Monoclinic C7H8N4O from first principles

This crystal was derived from C7H8N4S (P21) by replacing S by O.

r2SCAN+D3(BJ): meta-GGA DFT (our DFT code), gave the structure
HSE06+D3(BJ): hybrid DFT (our DFT code), relaxed for itself

Computing times, on virtual CPUs of a shared AMD EPYC server
Method | k-points | One run
r2SCAN+D3(BJ) (our DFT code) | 5×4×1 | 83 s on 1 CPU
r2SCAN+rVV10 (VASP) | 5×4×1 | not given
rMGGAC (VASP) | 5×4×1 | not given
DSH (our DFT code) | 3×2×1 | 83 s on 1 CPU
HSE06+D3(BJ) (our DFT code) | 4×3×1 | 2.2 min on 1 CPU
One run is the wall time to compute the 40-atom cell from scratch, at fixed geometry with those k-points, plus any analysis of its bands, orbitals and charges, which differs between methods. One run of DSH (our DFT code) leaves out the run for its permittivity. Semilocal runs correct the energies, forces and stresses of HSE06+D3(BJ) (our DFT code) for a coarse k-mesh, and a single run's time leaves them out.

The formation energy's elemental references include diamond-cubic C. HSE06+D3(BJ) (our DFT code): In tests on layered crystals, this functional made a layer's own lattice about 1% too small, and put the layers about 3% too close. The HSE06+D3(BJ) k-mesh is coarse, which can put its gap about 0.05 eV off.

The crystal is monoclinic, P21 (No. 4), with a = 4.253 Å, b = 5.075 Å, c = 17.093 Å, β = 96.2°. Its sites are H 2a (0.302, 0.431, 0.2604), 2a (0.279, 0.208, 0.4019), 2a (0.864, 0.248, 0.1525), 2a (0.469, 0.208, 0.1122), 2a (0.839, 0.080, 0.0134), 2a (0.620, 0.804, 0.0398), 2a (0.017, 0.844, 0.0810), 2a (0.092, 0.885, 0.4754); C 2a (0.222, 0.190, 0.6094), 2a (0.333, 0.227, 0.6901), 2a (0.450, 0.601, 0.2538), 2a (0.214, 0.439, 0.7308), 2a (0.102, 0.078, 0.3722), 2a (0.689, 0.103, 0.1296), 2a (0.202, 0.448, 0.9385); N 2a (0.000, 0.881, 0.4173), 2a (0.005, 0.116, 0.2983), 2a (0.359, 0.431, 0.8048), 2a (0.436, 0.724, 0.1852); O 2a (0.302, 0.016, 0.5646).

At 0 K, rVV10 in our DFT code finds no imaginary vibration at the zone centre.

Band gap (eV): r2SCAN+D3(BJ) gives 3.68, HSE06+D3(BJ) gives 4.67
Formation energy (eV/atom): r2SCAN+D3(BJ) gives −0.175, HSE06+D3(BJ) gives −0.160
Volume per atom (Å³): r2SCAN+D3(BJ) gives 9.17, HSE06+D3(BJ) gives 9.42
Bulk modulus (GPa): r2SCAN+D3(BJ) gives 12

In r2SCAN+D3(BJ) the gap is indirect; the valence edge is mainly N p and C p; the conduction edge is mainly C p and N p. The hybrid DSH in our DFT code disagrees on the band gap, giving 6.30 eV. The machine-learned potential MACE-MPA-0+D3(BJ) has no result, as it relaxes the crystal to another structure.